Computed properties of FeZn5Te6 (P3m1)

This crystal was modelled from MnZn5Te6 (P3m1; itself made from ZnTe by substitution) by replacing Mn by Fe.

How was it computed?
VASP relaxed the cell in PBE, with PBE PAW potentials (Fe, Zn, Te), a 500 eV cutoff, Gaussian smearing of 0.1 eV. A copy was also relaxed with the machine-learned potential PET-OMat-S.

Computing times, on virtual CPUs of a shared server
Method | k-points | One run
PBE (VASP) | 8×8×2 | 3.8 min on 16 CPUs
PET-OMat-S | n/a | under 1 s on 1 CPU
One run is the wall time to compute the 12-atom cell from scratch, at fixed geometry with those k-points, plus any analysis of its bands, orbitals and charges, which differs between methods.

The density of states is a broadened average over interpolated bands, and can be 20% or more from the value at the Fermi level itself. The spins were started parallel, and another order may lie lower.

Where are the atoms?
The crystal is trigonal (P3m1). Its primitive cell in POSCAR format:
FeZn5Te6
1.0
-2.1732 3.7641 0
-2.1732 -3.7641 0
0 0 21.5093
Fe Zn Te
1 5 6
Direct
0 0 0.4997
0.6667 0.3333 0.0005
0 0 0.1677
0.6667 0.3333 0.335
0.6667 0.3333 0.666
0 0 0.8333
0.6667 0.3333 0.1253
0 0 0.2925
0.6667 0.3333 0.4598
0 0 0.6213
0.6667 0.3333 0.7908
0 0 0.9581

What does the calculation predict?
Property | Method and value
Formation energy (eV/atom) | PBE gives −0.323, PET-OMat-S gives −0.337
Spin moment per atom (μB) | PBE gives 0.31
Volume per atom (Å³) | PBE gives 29.33, PET-OMat-S gives 29.51
Bulk modulus (GPa) | PET-OMat-S gives 42
Density of states within 0.4 eV of E_F (states/eV per atom) | PBE gives 0.29

It has no band gap in PBE, and the states at the Fermi level are mainly Fe d. Local-orbital PBEsol in the program SIESTA disagrees on the formation energy, giving −0.124 eV/atom.

What is known of its stability?
At 0 K, PET-OMat-S finds no imaginary vibration in a supercell of 48 atoms.